Trigonal Cd2Hg2ZnS5 from first principles

This crystal was modelled from Cd2Hg2ZnTe5 (R3m; itself made from CdTe by substitution) by replacing Te by S.

How was it computed?
We optimised the atoms and lattice with plane-wave r2SCAN in our DFT code, keeping the symmetry. We then ran the hybrid HSE06 (VASP) on the result.

Computing times, on virtual CPUs of a shared AMD EPYC server
Method | k-points | One run
r2SCAN (our DFT code) | 7×7×7 | 2.4 min on 1 CPU
rMS-RPBEl (VASP) | 7×7×7 | not given
r2SCAN+rVV10 (our DFT code) | 7×7×7 | 1.8 min on 1 CPU
HSE06 (VASP) | 4×4×4 | not given
HISS (our DFT code) | 4×4×4 | 1.9 min on 2 CPUs
One run is the wall time to compute the 10-atom cell from scratch, at fixed geometry with those k-points, plus any analysis of its bands, orbitals and charges, which differs between methods.

Spin-orbit coupling is left out of the properties listed below, though the crystal holds Hg. The formation energy's elemental references include the S8 molecule. For the thermal conductivity, force constants were fitted to randomly displaced supercells, with k-meshes of their own, for the phonons' Boltzmann equation with three-phonon, four-phonon and isotope scattering. The crystal is perfect, ordered and at its 0 K volume, and conduction and scattering by electrons are left out. With r2SCAN or PBEsol, half of about 90 measured crystals came within a fifth and nine in ten within a factor of 2, not counting the softest and most anharmonic, for which no value is given. Heat that tunnels between modes is added, by Wigner's formula. Where vibrations are sensitive to thermal motion, as here, PBEsol has typically come out a sixth too low. A random alloy can conduct several times less than an ordered one, and tens of times less if its masses differ widely. A learned potential lacks long-range dipole forces, and is typically 10 to 25% from DFT.

Where are the atoms?
data_Cd2Hg2ZnS5
_symmetry_space_group_name_H-M 'R3m'
_symmetry_Int_Tables_number 160
_cell_length_a 4.092
_cell_length_b 4.092
_cell_length_c 50.534
_cell_angle_alpha 90
_cell_angle_beta 90
_cell_angle_gamma 120
loop_
_atom_site_label
_atom_site_fract_x
_atom_site_fract_y
_atom_site_fract_z
Zn1 0 0 0.6005
Cd1 0 0 0.9969
Cd2 0 0 0.3985
S1 0 0 0.9466
S2 0 0 0.5546
S3 0 0 0.1523
S4 0 0 0.7496
S5 0 0 0.3483
Hg1 0 0 0.2026
Hg2 0 0 0.8

What does the calculation predict?
Property | r2SCAN | HSE06
Band gap (eV) | 0.60 | 1.21
Formation energy (eV/atom) | −0.596 | n/a
Volume per atom (Å³) | 24.43 | n/a
Mean lattice thermal conductivity at 300 K (W/(m K)) | 1.13 | n/a

In r2SCAN the gap is direct; the valence edge is mainly S p; the conduction edge is mainly Hg s and S s. PBEsol in our DFT code disagrees on the mean lattice thermal conductivity at 300 K, giving 1.75 W/(m K). The machine-learned potential PET-OMat-S disagrees on the mean lattice thermal conductivity at 300 K, giving 1.58 W/(m K).

What is known of its stability?
At 0 K, r2SCAN finds no imaginary vibration at the zone centre.